Relaxed structures: Ti4Ta4W3

Films of Ti4Ta4W3 with (110) faces were cut to different thicknesses. Each has the bulk's composition, and bare surfaces. Indices refer to the conventional cell of the ordered crystal (C2/m). The in-plane lattice was held at the bulk's, and all atoms relaxed.

The (110) surface of Ti4Ta4W3 (C2/m), 4.5 Å film, relaxed in r2SCAN:
11
Lattice="2.8291 0.0006 0 -1.3222 14.6739 0 0 0 17.0465" pbc="T T F"
Ta 0.867 0.955 6.823
W -0.298 3.365 7.349
Ti 1.608 5.927 7.518
Ta 0.992 8.774 7.584
Ti -0.267 11.501 7.837
W 1.507 13.971 8.523
Ti 1.773 1.767 9.21
Ta 0.514 4.494 9.463
Ti -0.101 7.341 9.528
W 1.805 9.903 9.698
Ta 0.64 12.313 10.223

The (110) surface of Ti4Ta4W3 (C2/m), 4.5 Å film, relaxed in PBEsol:
11
Lattice="2.8037 -0.0001 0 -1.3139 14.5736 0 0 0 17.0465" pbc="T T F"
Ta 0.898 0.964 6.832
W -0.246 3.365 7.37
Ti 1.615 5.914 7.499
Ta 0.907 8.679 7.576
Ti -0.301 11.415 7.844
W 1.49 13.875 8.523
Ti 1.791 1.761 9.202
Ta 0.583 4.498 9.47
Ti -0.125 7.262 9.548
W 1.735 9.811 9.677
Ta 0.592 12.213 10.215

The (110) surface of Ti4Ta4W3 (C2/m), 13.4 Å film, relaxed in r2SCAN:
33
Lattice="2.8291 0.0006 0 -1.3222 14.6739 0 0 0 25.9617" pbc="T T F"
Ta 0.773 0.993 6.678
W -0.083 3.435 7.053
Ti 1.908 5.902 7.25
Ta 0.867 8.811 7.723
Ti -0.413 11.398 8.043
W 1.435 14.01 8.555
Ti 1.899 1.878 9.003
Ta 0.771 4.485 9.378
Ti -0.352 7.189 9.561
W 1.586 9.753 10.045
Ta 0.658 12.323 10.47
Ta 0.842 0.266 11.042
W -0.018 2.829 11.454
Ti 2.014 5.366 11.78
Ta 0.74 8.073 12.087
Ti -0.427 10.655 12.489
W 1.507 13.268 12.981
Ti 1.933 1.206 13.473
Ta 0.767 3.788 13.875
Ti -0.507 6.495 14.181
W 1.524 9.033 14.507
Ta 0.665 11.596 14.919
Ta -0.474 14.212 15.491
W -0.08 2.109 15.917
Ti 1.858 4.672 16.401
Ta 0.735 7.376 16.584
Ti -0.393 9.983 16.959
W 1.578 12.526 17.406
Ti 1.92 0.463 17.919
Ta 0.64 3.05 18.238
Ti -0.402 5.96 18.712
W 1.59 8.426 18.909
Ta 0.734 10.869 19.284

The (110) surface of Ti4Ta4W3 (C2/m), 13.4 Å film, relaxed in PBEsol:
33
Lattice="2.8037 -0.0001 0 -1.3139 14.5736 0 0 0 25.9617" pbc="T T F"
Ta 0.785 0.99 6.72
W -0.102 3.424 7.102
Ti 1.847 5.892 7.307
Ta 0.856 8.746 7.76
Ti -0.386 11.322 8.071
W 1.422 13.91 8.584
Ti 1.867 1.871 9.033
Ta 0.759 4.458 9.408
Ti -0.308 7.14 9.597
W 1.584 9.683 10.072
Ta 0.64 12.234 10.492
Ta 0.846 0.263 11.048
W -0.027 2.814 11.464
Ti 1.956 5.339 11.785
Ta 0.733 8.009 12.093
Ti -0.41 10.581 12.497
W 1.49 13.177 12.981
Ti 1.9 1.199 13.465
Ta 0.757 3.771 13.869
Ti -0.466 6.441 14.177
W 1.517 8.965 14.497
Ta 0.644 11.516 14.913
Ta -0.464 14.119 15.469
W -0.094 2.097 15.89
Ti 1.797 4.639 16.365
Ta 0.73 7.321 16.554
Ti -0.377 9.908 16.929
W 1.558 12.443 17.377
Ti 1.876 0.457 17.891
Ta 0.634 3.033 18.202
Ti -0.357 5.888 18.655
W 1.592 8.355 18.86
Ta 0.705 10.789 19.242
